Relaxed structures: Hf4ZrFe5

Films of Hf4ZrFe5 were cut with (110) or (101) faces. Each has the bulk's composition, and bare surfaces. Indices refer to the conventional cell of the ordered crystal (P4/mmm). On the cubic axes of the simpler crystal in which Zr and Hf aren't told apart, (110) is of the type {110} and (101) is of the type {510}. The in-plane lattice was held at the bulk's, and all atoms relaxed.

The (110) surface of Hf4ZrFe5 (P4/mmm), 8.8 Å film, spin-polarized, relaxed in PBEsol (VASP):
40
Lattice="15.4734 0 0 0 4.3837 0 0 0 19.5811" pbc="T T F"
Zr 0 2.192 6.395
Hf 3.112 2.192 6.49
Hf 6.196 2.192 6.485
Hf 9.278 2.192 6.485
Hf 12.362 2.192 6.49
Fe 1.566 0 6.667
Fe 4.65 0 6.674
Fe 7.737 0 6.68
Fe 10.823 0 6.674
Fe 13.908 0 6.667
Fe 1.567 2.192 8.645
Fe 13.906 2.192 8.645
Zr 0 0 8.677
Hf 3.104 0 8.699
Hf 6.193 0 8.698
Hf 9.281 0 8.698
Hf 12.37 0 8.699
Fe 4.648 2.192 8.659
Fe 7.737 2.192 8.659
Fe 10.825 2.192 8.659
Fe 1.567 0 10.937
Fe 4.648 0 10.922
Fe 7.737 0 10.923
Fe 10.825 0 10.922
Fe 13.906 0 10.937
Zr 0 2.192 10.904
Hf 3.104 2.192 10.882
Hf 6.193 2.192 10.883
Hf 9.281 2.192 10.883
Hf 12.37 2.192 10.882
Fe 1.566 2.192 12.914
Fe 4.65 2.192 12.907
Fe 7.737 2.192 12.901
Fe 10.823 2.192 12.907
Fe 13.908 2.192 12.914
Hf 3.112 0 13.091
Hf 6.196 0 13.096
Hf 9.278 0 13.096
Hf 12.362 0 13.091
Zr 0 0 13.186

The (101) surface of Hf4ZrFe5 (P4/mmm), 9.1 Å film, relaxed in PBEsol (VASP):
30
Lattice="15.7808 0 0 0 3.0998 0 0 0 21.5188" pbc="T T F"
Hf 8.868 0 6.659
Fe 1.075 1.55 6.768
Hf 11.969 0 7.322
Fe 4.282 1.55 7.326
Zr 15.158 0 7.599
Fe 7.466 1.55 7.84
Hf 2.465 0 8.202
Fe 10.284 1.55 8.38
Hf 5.52 0 8.786
Fe 13.226 1.55 8.914
Fe 0.568 1.55 9.497
Hf 8.477 0 9.694
Fe 3.658 1.55 10.079
Hf 11.501 0 10.299
Zr 14.563 0 10.759
Fe 6.673 1.55 10.759
Hf 1.845 0 11.219
Fe 9.688 1.55 11.439
Hf 4.868 0 11.825
Fe 12.777 1.55 12.022
Fe 0.12 1.55 12.605
Hf 7.826 0 12.733
Fe 3.062 1.55 13.138
Hf 10.881 0 13.317
Fe 5.879 1.55 13.679
Zr 13.968 0 13.919
Hf 1.377 0 14.197
Fe 9.064 1.55 14.193
Fe 12.271 1.55 14.751
Hf 4.478 0 14.859
